Cd3Sn3Se2Te4 (C2/m)

Cd3Sn3Se2Te4 was modelled from Pb3Sn3Se2Te4 (C2/m; itself made from PbSnTe2 by substitution) by replacing Pb by Cd.

The geometry is from r2SCAN (our DFT code, 500 eV cutoff) under symmetry constraints. Values from the hybrid HSE06 (our DFT code) and PBEsol (our DFT code) follow a separate relaxation.

Computing times, on virtual CPUs of a shared AMD EPYC server
Method | k-points | One run
r2SCAN (our DFT code) | 7×4×7 | 1.8 min on 2 CPUs
PBEsol (our DFT code) | 7×4×7 | 2.1 min on 1 CPU
r2SCAN+SOC (our DFT code) | 7×4×7 | 1.9 min on 12 CPUs
MS-B86bl (VASP) | 7×4×7 | not given
HSE06 (our DFT code) | 7×4×7 | 73 s on 16 CPUs
HISS (our DFT code) | 7×4×7 | 77 s on 16 CPUs
One run is the wall time to compute the 12-atom cell from scratch, at fixed geometry with those k-points, plus any analysis of its bands, orbitals and charges, which differs between methods.

HSE06 tends to make a metal's bands too wide and its moments too large, so a GGA is often nearer to measurement. The density of states is a broadened average over interpolated bands, and can be 20% or more from the value at the Fermi level itself.

The crystal is monoclinic (C2/m). Its primitive cell in fractional coordinates:
a, b, c = 4.345, 8.639, 9.631 Å; α, β, γ = 102.6°, 103.04°, 90°
Se 0.1701 0.0713 0.3402
Se 0.8299 0.9287 0.6598
Sn 0 0 0
Sn 0.3325 0.6707 0.6649
Sn 0.6675 0.3293 0.3351
Te 0.1656 0.5877 0.3312
Te 0.8344 0.4123 0.6688
Te 0.4916 0.2543 0.9832
Te 0.5084 0.7457 0.0168
Cd 0.3261 0.141 0.6523
Cd 0.6739 0.859 0.3477
Cd 0 0.5 0

Property | r2SCAN | HSE06 | PBEsol
Formation energy (eV/atom) | −0.378 | −0.369 | −0.322
Volume per atom (Å³) | 28.60 | 28.63 | 27.39
Bulk modulus (GPa) | n/a | n/a | 53
Density of states within 0.4 eV of E_F (states/eV per atom) | 0.16 | 0.10 | 0.23
Shear modulus (GPa) | n/a | n/a | 20
Debye temperature from elasticity (K) | n/a | n/a | 190

It has no band gap in r2SCAN. It has none in HSE06 either.

At 0 K, r2SCAN finds it unstable, with imaginary vibration at the zone centre (down to 42i cm⁻¹), though PBEsol finds no imaginary vibration at the zone centre.